Relaxed structures: SnPt4S10

In SnPt4S10, one Pt atom in 8 (site 2 of 2) was replaced by Fe, Rh or In. All runs used one cell of 30 atoms, in which the atoms and the lattice relaxed.

SnPt4S10 (P-1), relaxed in r2SCAN+rVV10:
{"group": "P-1", "cell": {"a": 3.57, "b": 8.243, "c": 10.857, "alpha": 72.29, "beta": 80.54, "gamma": 89.99}, "sites": [["Pt", "2i", 0.1014, 0.2984, 0.7973], ["Pt", "2i", 0.3006, 0.9032, 0.3988], ["S", "2i", 0.0896, 0.5784, 0.8206], ["S", "2i", 0.121, 0.0282, 0.7581], ["S", "2i", 0.2773, 0.1685, 0.4453], ["S", "2i", 0.3205, 0.634, 0.359], ["S", "2i", 0.4764, 0.7838, 0.0471], ["Sn", "1e", 0.5, 0.5, 0]]}

SnPt4S10 (P-1), relaxed in rVV10:
{"group": "P-1", "cell": {"a": 3.647, "b": 8.249, "c": 10.952, "alpha": 69.59, "beta": 80.42, "gamma": 89.99}, "sites": [["Pt", "2i", 0.1011, 0.2973, 0.7978], ["Pt", "2i", 0.301, 0.9045, 0.398], ["S", "2i", 0.0921, 0.5834, 0.8156], ["S", "2i", 0.1187, 0.0208, 0.7629], ["S", "2i", 0.2788, 0.1737, 0.4423], ["S", "2i", 0.3188, 0.6299, 0.3625], ["S", "2i", 0.4785, 0.7896, 0.0426], ["Sn", "1e", 0.5, 0.5, 0]]}

Fe substituting for Pt (site 2 of 2) in SnPt4S10 (P-1), 1 in 8, spin-polarized, relaxed in r2SCAN+rVV10:
30
Lattice="-0.0036 7.1068 0.0082 2.3927 -0.0107 -7.8932 -10.6444 -1.7714 0.1016" pbc="T T T"
S -5.733 1.777 -7.604
S -5.743 5.328 -7.599
Pt -4.218 -0.013 -7.086
Pt -4.216 3.56 -7.089
S -2.698 5.333 -6.56
S -2.741 1.774 -6.524
S -8.278 0 -6.082
S -8.278 3.552 -6.082
Pt -6.799 1.776 -5.465
Pt -6.807 5.329 -5.457
S -5.289 -0.003 -4.954
S -5.286 3.554 -4.959
S -0.55 -0.01 -4.515
S -0.542 3.548 -4.521
Sn 1.187 1.77 -3.929
Sn 1.19 5.321 -3.932
S -7.712 1.774 -3.248
S -7.723 5.328 -3.244
S -2.958 1.771 -2.84
S -3.002 5.318 -2.807
Pt -1.469 -0.016 -2.307
Pt -1.466 3.557 -2.309
S 0 1.767 -1.68
S 0.01 5.324 -1.681
S -5.465 -0.044 -1.28
S -5.467 3.596 -1.296
Pt -4.016 1.778 -0.723
Fe -4.021 5.332 -0.723
S -2.549 -0.041 -0.17
S -2.551 3.599 -0.185

Fe substituting for Pt (site 2 of 2) in SnPt4S10 (P-1), 1 in 8, spin-polarized, relaxed in rVV10:
30
Lattice="0.0025 7.2588 0.0043 2.6333 -0.0045 -7.767 -10.7338 -1.8189 0.3988" pbc="T T T"
S -5.601 1.809 -7.318
S -5.602 5.439 -7.31
Pt -4.052 -0.015 -6.8
Pt -4.051 3.633 -6.798
S -2.503 5.439 -6.312
S -2.553 1.809 -6.241
S -8.203 -0.006 -5.751
S -8.198 3.622 -5.751
Pt -6.697 1.807 -5.137
Pt -6.701 5.438 -5.129
S -5.158 -0.009 -4.626
S -5.156 3.623 -4.625
S -0.463 -0.006 -4.462
S -0.463 3.63 -4.461
Sn 1.306 1.814 -3.87
Sn 1.312 5.438 -3.875
S -7.643 1.806 -2.892
S -7.652 5.435 -2.89
S -2.935 1.813 -2.737
S -2.983 5.442 -2.685
Pt -1.418 -0.013 -2.218
Pt -1.417 3.638 -2.216
S 0.082 1.812 -1.595
S 0.087 5.441 -1.599
S -5.48 -0.068 -1.14
S -5.48 3.696 -1.14
Pt -4.018 1.814 -0.585
Fe -4.021 5.443 -0.587
S -2.537 -0.071 -0.052
S -2.537 3.698 -0.051

Rh substituting for Pt (site 2 of 2) in SnPt4S10 (P-1), 1 in 8, relaxed in r2SCAN+rVV10:
30
Lattice="-0.0002 7.1473 -0.007 2.574 0.0083 -7.6616 -10.6733 -1.7861 0.3358" pbc="T T T"
S -5.606 1.792 -7.214
S -5.596 5.364 -7.212
Pt -4.084 0.003 -6.705
Pt -4.083 3.581 -6.707
S -2.589 1.792 -6.192
S -2.584 5.367 -6.2
S -8.151 0.001 -5.715
S -8.153 3.578 -5.72
Pt -6.693 1.79 -5.083
Pt -6.69 5.364 -5.085
S -5.184 0.005 -4.568
S -5.182 3.577 -4.571
S -0.442 0.005 -4.454
S -0.445 3.581 -4.458
Sn 1.275 1.794 -3.842
Sn 1.277 5.365 -3.848
S -7.672 1.793 -2.896
S -7.668 5.366 -2.897
S -2.92 1.793 -2.738
S -2.927 5.366 -2.735
Pt -1.411 0.004 -2.247
Pt -1.411 3.582 -2.249
S 0.064 1.794 -1.625
S 0.051 5.368 -1.632
S -5.494 -0.017 -1.124
S -5.494 3.589 -1.127
Pt -4.006 1.788 -0.617
Rh -4.009 5.362 -0.623
S -2.495 -0.011 -0.12
S -2.496 3.591 -0.122

Rh substituting for Pt (site 2 of 2) in SnPt4S10 (P-1), 1 in 8, relaxed in rVV10:
30
Lattice="0.0023 7.3043 -0.0006 2.7309 0.0025 -7.6827 -10.761 -1.8286 0.5244" pbc="T T T"
S -5.544 1.827 -7.131
S -5.532 5.478 -7.124
Pt -3.996 -0.003 -6.618
Pt -3.995 3.654 -6.617
S -2.481 1.825 -6.099
S -2.472 5.478 -6.107
S -8.143 -0.003 -5.589
S -8.143 3.652 -5.586
Pt -6.657 1.824 -4.961
Pt -6.652 5.477 -4.959
S -5.121 -0.002 -4.447
S -0.403 0.001 -4.445
S -5.118 3.649 -4.446
S -0.406 3.657 -4.445
Sn 1.354 1.83 -3.854
Sn 1.358 5.478 -3.852
S -7.641 1.823 -2.735
S -2.914 1.829 -2.688
S -7.636 5.476 -2.732
S -2.922 5.481 -2.679
Pt -1.379 0 -2.2
Pt -1.378 3.657 -2.199
S 0.123 1.827 -1.586
S 0.11 5.481 -1.589
S -5.526 -0.021 -1.044
S -5.526 3.671 -1.044
Pt -4.02 1.825 -0.532
Rh -4.021 5.477 -0.536
S -2.489 -0.018 -0.034
S -2.488 3.669 -0.032

In substituting for Pt (site 2 of 2) in SnPt4S10 (P-1), 1 in 8, relaxed in r2SCAN+rVV10:
30
Lattice="0.0018 7.1979 0.013 2.5507 -0.0161 -7.7661 -10.7631 -1.8038 0.274" pbc="T T T"
S -5.676 1.787 -7.307
S -5.667 5.383 -7.286
Pt -4.175 -0.007 -6.777
Pt -4.172 3.574 -6.773
S -2.66 1.783 -6.29
S -2.759 5.378 -6.128
S -8.21 -0.017 -5.864
S -8.223 3.594 -5.852
Pt -6.787 1.787 -5.193
Pt -6.778 5.385 -5.177
S -5.29 -0.01 -4.659
S -5.28 3.578 -4.65
S -0.47 -0.005 -4.54
S -0.473 3.593 -4.535
Sn 1.254 1.789 -3.945
Sn 1.259 5.393 -3.931
S -7.812 1.784 -3.035
S -7.793 5.385 -3.011
S -2.862 5.396 -2.904
S -2.939 1.795 -2.77
Pt -1.413 0.003 -2.322
Pt -1.414 3.585 -2.319
S 0.063 1.792 -1.711
S 0.039 5.39 -1.707
S -5.66 0.12 -1.143
S -5.662 3.471 -1.145
Pt -4.042 1.795 -0.63
In -4.021 5.39 -0.595
S -2.387 0.124 -0.135
S -2.384 3.46 -0.127

In substituting for Pt (site 2 of 2) in SnPt4S10 (P-1), 1 in 8, relaxed in rVV10:
30
Lattice="0.0027 7.3535 0.0203 2.7198 -0.024 -7.7788 -10.8511 -1.8443 0.4781" pbc="T T T"
S -5.617 1.82 -7.212
S -5.606 5.493 -7.191
Pt -4.087 -0.015 -6.686
Pt -4.082 3.644 -6.68
S -2.546 1.813 -6.184
S -2.646 5.485 -6.028
S -8.197 -0.023 -5.713
S -8.212 3.668 -5.695
Pt -6.744 1.821 -5.053
Pt -6.734 5.495 -5.033
S -5.217 -0.018 -4.527
S -0.423 -0.007 -4.518
S -5.2 3.648 -4.512
S -0.426 3.668 -4.507
Sn 1.343 1.824 -3.94
Sn 1.348 5.508 -3.925
S -7.769 1.818 -2.854
S -7.743 5.497 -2.821
S -2.844 5.51 -2.84
S -2.924 1.832 -2.714
Pt -1.371 0 -2.259
Pt -1.37 3.659 -2.251
S 0.133 1.826 -1.654
S 0.111 5.502 -1.646
S -5.699 0.122 -1.063
S -5.701 3.543 -1.065
Pt -4.057 1.831 -0.54
In -4.041 5.504 -0.507
S -2.38 0.12 -0.038
S -2.378 3.535 -0.026
